Relaxed structures: Mg2Zn4S3Se3

In Mg2Zn4S3Se3, one Zn atom in 12 (site 2 of 4) was replaced by Al, Cu or Ga. All runs used one cell of 36 atoms, in which the atoms and the lattice relaxed.

Mg2Zn4S3Se3 (P3m1), relaxed in PBEsol (VASP):
{"group": "P3m1", "cell": {"a": 3.938, "c": 19.558}, "sites": [["Mg", "1a", 0, 0, 0.0125], ["Mg", "1c", "2/3", "1/3", 0.8282], ["S", "1a", 0, 0, 0.1377], ["S", "1a", 0, 0, 0.6155], ["S", "1b", "1/3", "2/3", 0.4603], ["Se", "1b", "1/3", "2/3", 0.7755], ["Se", "1c", "2/3", "1/3", 0.2983], ["Se", "1c", "2/3", "1/3", 0.959], ["Zn", "1a", 0, 0, 0.4965], ["Zn", "1b", "1/3", "2/3", 0.3419], ["Zn", "1b", "1/3", "2/3", 0.651], ["Zn", "1c", "2/3", "1/3", 0.1736]]}

Al substituting for Zn (site 2 of 4) in Mg2Zn4S3Se3 (P3m1), 1 in 12, relaxed in r2SCAN (VASP):
{"group": "P31m", "cell": {"a": 6.9, "c": 19.588}, "sites": [["Al", "1a", 0, 0, 0.3496], ["Mg", "3c", 0, 0.3341, 0.9878], ["Mg", "3c", 0, 0.6646, 0.1704], ["S", "1a", 0, 0, 0.5408], ["S", "2b", "1/3", "2/3", 0.5384], ["S", "3c", 0, 0.3222, 0.3832], ["S", "3c", 0, 0.3333, 0.8632], ["Se", "1a", 0, 0, 0.2256], ["Se", "2b", "1/3", "2/3", 0.2221], ["Se", "3c", 0, 0.6658, 0.7018], ["Se", "3c", 0, 0.6678, 0.0403], ["Zn", "1a", 0, 0, 0.6608], ["Zn", "2b", "1/3", "2/3", 0.3477], ["Zn", "2b", "1/3", "2/3", 0.6587], ["Zn", "3c", 0, 0.3314, 0.5055], ["Zn", "3c", 0, 0.6664, 0.8276]]}

Al substituting for Zn (site 2 of 4) in Mg2Zn4S3Se3 (P3m1), 1 in 12, relaxed in PBEsol (VASP):
{"group": "P31m", "cell": {"a": 6.861, "c": 19.576}, "sites": [["Al", "1a", 0, 0, 0.351], ["Mg", "3c", 0, 0.3342, 0.9864], ["Mg", "3c", 0, 0.6649, 0.1703], ["S", "1a", 0, 0, 0.5407], ["S", "2b", "1/3", "2/3", 0.5388], ["S", "3c", 0, 0.3258, 0.3844], ["S", "3c", 0, 0.3332, 0.8616], ["Se", "1a", 0, 0, 0.227], ["Se", "2b", "1/3", "2/3", 0.2236], ["Se", "3c", 0, 0.6659, 0.7015], ["Se", "3c", 0, 0.6678, 0.0403], ["Zn", "1a", 0, 0, 0.6602], ["Zn", "2b", "1/3", "2/3", 0.3482], ["Zn", "2b", "1/3", "2/3", 0.6586], ["Zn", "3c", 0, 0.3315, 0.5061], ["Zn", "3c", 0, 0.6663, 0.8269]]}

Cu substituting for Zn (site 2 of 4) in Mg2Zn4S3Se3 (P3m1), 1 in 12, relaxed in r2SCAN (VASP):
{"group": "P31m", "cell": {"a": 6.831, "c": 19.637}, "sites": [["Cu", "1a", 0, 0, 0.35], ["Mg", "3c", 0, 0.3331, 0.9885], ["Mg", "3c", 0, 0.6705, 0.1714], ["S", "1a", 0, 0, 0.5398], ["S", "2b", "1/3", "2/3", 0.5395], ["S", "3c", 0, 0.3286, 0.3835], ["S", "3c", 0, 0.3333, 0.8638], ["Se", "1a", 0, 0, 0.2262], ["Se", "2b", "1/3", "2/3", 0.2235], ["Se", "3c", 0, 0.6664, 0.0411], ["Se", "3c", 0, 0.6666, 0.7021], ["Zn", "1a", 0, 0, 0.658], ["Zn", "2b", "1/3", "2/3", 0.3486], ["Zn", "2b", "1/3", "2/3", 0.6579], ["Zn", "3c", 0, 0.333, 0.5021], ["Zn", "3c", 0, 0.6666, 0.8267]]}

Cu substituting for Zn (site 2 of 4) in Mg2Zn4S3Se3 (P3m1), 1 in 12, relaxed in PBEsol (VASP):
{"group": "P31m", "cell": {"a": 6.786, "c": 19.621}, "sites": [["Cu", "1a", 0, 0, 0.352], ["Mg", "3c", 0, 0.3331, 0.987], ["Mg", "3c", 0, 0.6715, 0.1714], ["S", "1a", 0, 0, 0.5397], ["S", "2b", "1/3", "2/3", 0.5394], ["S", "3c", 0, 0.3273, 0.3841], ["S", "3c", 0, 0.3333, 0.8623], ["Se", "1a", 0, 0, 0.2292], ["Se", "2b", "1/3", "2/3", 0.2254], ["Se", "3c", 0, 0.6664, 0.0412], ["Se", "3c", 0, 0.6666, 0.7017], ["Zn", "1a", 0, 0, 0.6572], ["Zn", "2b", "1/3", "2/3", 0.3504], ["Zn", "2b", "1/3", "2/3", 0.6572], ["Zn", "3c", 0, 0.3332, 0.5023], ["Zn", "3c", 0, 0.6666, 0.8257]]}

Ga substituting for Zn (site 2 of 4) in Mg2Zn4S3Se3 (P3m1), 1 in 12, spin-polarized, relaxed in r2SCAN (VASP):
{"group": "P31m", "cell": {"a": 6.903, "c": 19.573}, "sites": [["Ga", "1a", 0, 0, 0.352], ["Mg", "3c", 0, 0.3335, 0.9883], ["Mg", "3c", 0, 0.6657, 0.1706], ["S", "1a", 0, 0, 0.5379], ["S", "2b", "1/3", "2/3", 0.5412], ["S", "3c", 0, 0.3335, 0.8632], ["S", "3c", 0, 0.3545, 0.385], ["Se", "1a", 0, 0, 0.2215], ["Se", "2b", "1/3", "2/3", 0.2215], ["Se", "3c", 0, 0.6668, 0.0398], ["Se", "3c", 0, 0.6679, 0.7021], ["Zn", "1a", 0, 0, 0.6576], ["Zn", "2b", "1/3", "2/3", 0.347], ["Zn", "2b", "1/3", "2/3", 0.6602], ["Zn", "3c", 0, 0.3372, 0.5043], ["Zn", "3c", 0, 0.6668, 0.8272]]}

Ga substituting for Zn (site 2 of 4) in Mg2Zn4S3Se3 (P3m1), 1 in 12, spin-polarized, relaxed in PBEsol (VASP):
{"group": "P31m", "cell": {"a": 6.863, "c": 19.551}, "sites": [["Ga", "1a", 0, 0, 0.353], ["Mg", "3c", 0, 0.3335, 0.9869], ["Mg", "3c", 0, 0.6659, 0.1706], ["S", "1a", 0, 0, 0.5379], ["S", "2b", "1/3", "2/3", 0.5413], ["S", "3c", 0, 0.3338, 0.8617], ["S", "3c", 0, 0.3528, 0.386], ["Se", "1a", 0, 0, 0.2231], ["Se", "2b", "1/3", "2/3", 0.2231], ["Se", "3c", 0, 0.6667, 0.0397], ["Se", "3c", 0, 0.668, 0.7017], ["Zn", "1a", 0, 0, 0.6571], ["Zn", "2b", "1/3", "2/3", 0.3479], ["Zn", "2b", "1/3", "2/3", 0.6598], ["Zn", "3c", 0, 0.3374, 0.5051], ["Zn", "3c", 0, 0.6674, 0.8265]]}
